Relaxed structures: In2AlP3

One point defect at a time was put into In2AlP3: Al vacancy; P-on-Al antisite; In vacancy (site 2 of 2). The perfect cell has 24 atoms. Its lattice was held, and the atoms relaxed.

In2AlP3 (P3m1), relaxed in SCAN (VASP):
{"group": "P3m1", "cell": {"a": 4.062, "c": 9.967}, "sites": [["Al", "1b", "1/3", "2/3", 0.6668], ["In", "1a", 0, 0, 0.3387], ["In", "1c", "2/3", "1/3", 0.9929], ["P", "1a", 0, 0, 0.0845], ["P", "1b", "1/3", "2/3", 0.4307], ["P", "1c", "2/3", "1/3", 0.7363]]}

In2AlP3 (P3m1), relaxed in vdW-DF-C09 (SIESTA):
{"group": "P3m1", "cell": {"a": 4.091, "c": 10.04}, "sites": [["Al", "1c", "2/3", "1/3", 0.6674], ["In", "1a", 0, 0, 0.9926], ["In", "1b", "1/3", "2/3", 0.3389], ["P", "1a", 0, 0, 0.7362], ["P", "1b", "1/3", "2/3", 0.0845], ["P", "1c", "2/3", "1/3", 0.4304]]}

A neutral Al vacancy in In2AlP3 (P3m1), 24-atom cell, relaxed in PBEsol (GPAW):
{"group": "P3m1", "cell": {"a": 8.112, "c": 9.942}, "sites": [["Al", "3d", 0.3354, 0.1677, 0.6659], ["In", "1a", 0, 0, 0.9975], ["In", "1c", "2/3", "1/3", 0.3372], ["In", "3d", 0.0019, 0.5009, 0.9827], ["In", "3d", 0.1756, 0.3512, 0.3448], ["P", "1a", 0, 0, 0.7375], ["P", "1b", "1/3", "2/3", 0.4772], ["P", "1c", "2/3", "1/3", 0.0803], ["P", "3d", 0.1694, 0.3388, 0.0865], ["P", "3d", 0.3309, 0.1654, 0.4267], ["P", "3d", 0.5002, 0.0004, 0.7277]]}

A neutral Al vacancy in In2AlP3 (P3m1), 24-atom cell, relaxed in SCAN (VASP):
{"group": "P3m1", "cell": {"a": 8.124, "c": 9.967}, "sites": [["Al", "3d", 0.3328, 0.1664, 0.6623], ["In", "1a", 0, 0, 0.9947], ["In", "1c", "2/3", "1/3", 0.3364], ["In", "3d", 0.0031, 0.5016, 0.9864], ["In", "3d", 0.1739, 0.3478, 0.3453], ["P", "1a", 0, 0, 0.7359], ["P", "1b", "1/3", "2/3", 0.4653], ["P", "1c", "2/3", "1/3", 0.0811], ["P", "3d", 0.1681, 0.3362, 0.0869], ["P", "3d", 0.3317, 0.1659, 0.426], ["P", "3d", 0.5085, 0.017, 0.733]]}

A neutral Al vacancy in In2AlP3 (P3m1), 24-atom cell, relaxed in vdW-DF-C09 (SIESTA):
{"group": "P3m1", "cell": {"a": 8.182, "c": 10.04}, "sites": [["Al", "3d", 0.0028, 0.5014, 0.6661], ["In", "1b", "1/3", "2/3", 0.3358], ["In", "1c", "2/3", "1/3", 0.9982], ["In", "3d", 0.1652, 0.3305, 0.9807], ["In", "3d", 0.3128, 0.1564, 0.346], ["P", "1a", 0, 0, 0.4878], ["P", "1b", "1/3", "2/3", 0.0781], ["P", "1c", "2/3", "1/3", 0.7375], ["P", "3d", 0.1643, 0.3287, 0.7249], ["P", "3d", 0.3269, 0.1635, 0.0871], ["P", "3d", 0.5012, 0.0024, 0.4269]]}

A neutral P-on-Al antisite in In2AlP3 (P3m1), 24-atom cell, relaxed in PBEsol (GPAW):
{"group": "P3m1", "cell": {"a": 8.112, "c": 9.942}, "sites": [["Al", "3d", 0.5002, 0.0005, 0.6654], ["In", "1b", "1/3", "2/3", 0.3348], ["In", "1c", "2/3", "1/3", 0.9967], ["In", "3d", 0.1664, 0.3327, 0.989], ["In", "3d", 0.3319, 0.1659, 0.342], ["P", "1a", 0, 0, 0.4471], ["P", "1a", 0, 0, 0.6749], ["P", "1b", "1/3", "2/3", 0.0801], ["P", "1c", "2/3", "1/3", 0.7379], ["P", "3d", 0.0013, 0.5007, 0.4286], ["P", "3d", 0.1705, 0.341, 0.7319], ["P", "3d", 0.3297, 0.1648, 0.0859]]}

A neutral P-on-Al antisite in In2AlP3 (P3m1), 24-atom cell, relaxed in SCAN (VASP):
{"group": "P3m1", "cell": {"a": 8.124, "c": 9.967}, "sites": [["Al", "3d", 0.0013, 0.5006, 0.664], ["In", "1b", "1/3", "2/3", 0.3347], ["In", "1c", "2/3", "1/3", 0.9939], ["In", "3d", 0.1664, 0.3329, 0.9897], ["In", "3d", 0.3317, 0.1658, 0.3427], ["P", "1a", 0, 0, 0.4492], ["P", "1a", 0, 0, 0.6762], ["P", "1b", "1/3", "2/3", 0.0808], ["P", "1c", "2/3", "1/3", 0.7355], ["P", "3d", 0.0015, 0.5007, 0.4282], ["P", "3d", 0.1739, 0.3478, 0.7326], ["P", "3d", 0.3307, 0.1654, 0.0861]]}

A neutral P-on-Al antisite in In2AlP3 (P3m1), 24-atom cell, relaxed in vdW-DF-C09 (SIESTA):
{"group": "P3m1", "cell": {"a": 8.182, "c": 10.04}, "sites": [["Al", "3d", 0.5002, 0.0004, 0.6654], ["In", "1b", "1/3", "2/3", 0.3353], ["In", "1c", "2/3", "1/3", 0.9964], ["In", "3d", 0.1666, 0.3331, 0.9886], ["In", "3d", 0.3318, 0.1659, 0.3417], ["P", "1a", 0, 0, 0.4471], ["P", "1a", 0, 0, 0.6765], ["P", "1b", "1/3", "2/3", 0.0808], ["P", "1c", "2/3", "1/3", 0.7377], ["P", "3d", 0.0011, 0.5005, 0.4289], ["P", "3d", 0.1718, 0.3435, 0.7319], ["P", "3d", 0.3295, 0.1648, 0.0856]]}

A neutral In vacancy (site 2 of 2) in In2AlP3 (P3m1), 24-atom cell, relaxed in PBEsol (GPAW):
{"group": "P3m1", "cell": {"a": 8.112, "c": 9.942}, "sites": [["Al", "1c", "2/3", "1/3", 0.67], ["Al", "3d", 0.1647, 0.3295, 0.6577], ["In", "1b", "1/3", "2/3", 0.988], ["In", "3d", 0.009, 0.5045, 0.3447], ["In", "3d", 0.3203, 0.1601, 0.9988], ["P", "1a", 0, 0, 0.1156], ["P", "1b", "1/3", "2/3", 0.7281], ["P", "1c", "2/3", "1/3", 0.4301], ["P", "3d", 0.1476, 0.2951, 0.418], ["P", "3d", 0.3306, 0.1653, 0.738], ["P", "3d", 0.5002, 0.0004, 0.0858]]}

A neutral In vacancy (site 2 of 2) in In2AlP3 (P3m1), 24-atom cell, relaxed in SCAN (VASP):
{"group": "P3m1", "cell": {"a": 8.124, "c": 9.967}, "sites": [["Al", "1c", "2/3", "1/3", 0.6678], ["Al", "3d", 0.1654, 0.3309, 0.6606], ["In", "1b", "1/3", "2/3", 0.9917], ["In", "3d", 0.007, 0.5035, 0.3447], ["In", "3d", 0.3249, 0.1624, 0.9958], ["P", "1a", 0, 0, 0.1009], ["P", "1b", "1/3", "2/3", 0.7318], ["P", "1c", "2/3", "1/3", 0.4302], ["P", "3d", 0.1519, 0.3039, 0.4229], ["P", "3d", 0.3323, 0.1662, 0.7361], ["P", "3d", 0.5005, 0.0011, 0.0863]]}

A neutral In vacancy (site 2 of 2) in In2AlP3 (P3m1), 24-atom cell, relaxed in vdW-DF-C09 (SIESTA):
{"group": "P3m1", "cell": {"a": 8.182, "c": 10.04}, "sites": [["Al", "1c", "2/3", "1/3", 0.6711], ["Al", "3d", 0.1643, 0.3286, 0.6566], ["In", "1b", "1/3", "2/3", 0.986], ["In", "3d", 0.0104, 0.5052, 0.3453], ["In", "3d", 0.3181, 0.159, 0.9993], ["P", "1a", 0, 0, 0.1221], ["P", "1b", "1/3", "2/3", 0.7254], ["P", "1c", "2/3", "1/3", 0.4311], ["P", "3d", 0.1445, 0.2889, 0.4166], ["P", "3d", 0.3301, 0.165, 0.7382], ["P", "3d", 0.5002, 0.0003, 0.0858]]}
